Relaxed structures: PdNi6Cu2Sn3

Biaxial strain was applied to PdNi6Cu2Sn3 in the (0001) plane. Positive strain is tensile. Indices refer to the conventional cell of the ordered crystal (P-3m1). On the cubic axes of the simpler crystal in which Cu and Pd aren't told apart, (0001) is of the type {111}. The atoms and the rest of the lattice relaxed, so that the only stress is the imposed one.

PdNi6Cu2Sn3 (P-3m1), -1.5% biaxial strain in the (0001) plane, relaxed in PBEsol:
{"group": "P-3m1", "cell": {"a": 4.128, "c": 10.436}, "sites": [["Cu", "2d", "1/3", "2/3", 0.661], ["Ni", "2c", 0, 0, 0.2575], ["Ni", "2d", "1/3", "2/3", 0.4119], ["Ni", "2d", "1/3", "2/3", 0.9026], ["Pd", "1a", 0, 0, 0], ["Sn", "1b", 0, 0, 0.5], ["Sn", "2d", "1/3", "2/3", 0.164]]}

PdNi6Cu2Sn3 (P-3m1), -3% biaxial strain in the (0001) plane, relaxed in PBEsol:
{"group": "P-3m1", "cell": {"a": 4.065, "c": 10.585}, "sites": [["Cu", "2d", "1/3", "2/3", 0.6611], ["Ni", "2c", 0, 0, 0.2589], ["Ni", "2d", "1/3", "2/3", 0.4105], ["Ni", "2d", "1/3", "2/3", 0.9027], ["Pd", "1a", 0, 0, 0], ["Sn", "1b", 0, 0, 0.5], ["Sn", "2d", "1/3", "2/3", 0.165]]}

PdNi6Cu2Sn3 (P-3m1), -4.5% biaxial strain in the (0001) plane, relaxed in PBEsol:
{"group": "P-3m1", "cell": {"a": 4.002, "c": 10.774}, "sites": [["Cu", "2d", "1/3", "2/3", 0.6614], ["Ni", "2c", 0, 0, 0.2608], ["Ni", "2d", "1/3", "2/3", 0.4087], ["Ni", "2d", "1/3", "2/3", 0.903], ["Pd", "1a", 0, 0, 0], ["Sn", "1b", 0, 0, 0.5], ["Sn", "2d", "1/3", "2/3", 0.1662]]}

PdNi6Cu2Sn3 (P-3m1), -4.5% biaxial strain in the (0001) plane, other dimensions held, relaxed in PBEsol:
{"group": "P-3m1", "cell": {"a": 4.002, "c": 10.315}, "sites": [["Cu", "2d", "1/3", "2/3", 0.6616], ["Ni", "2c", 0, 0, 0.2584], ["Ni", "2d", "1/3", "2/3", 0.4119], ["Ni", "2d", "1/3", "2/3", 0.9042], ["Pd", "1a", 0, 0, 0], ["Sn", "1b", 0, 0, 0.5], ["Sn", "2d", "1/3", "2/3", 0.1655]]}
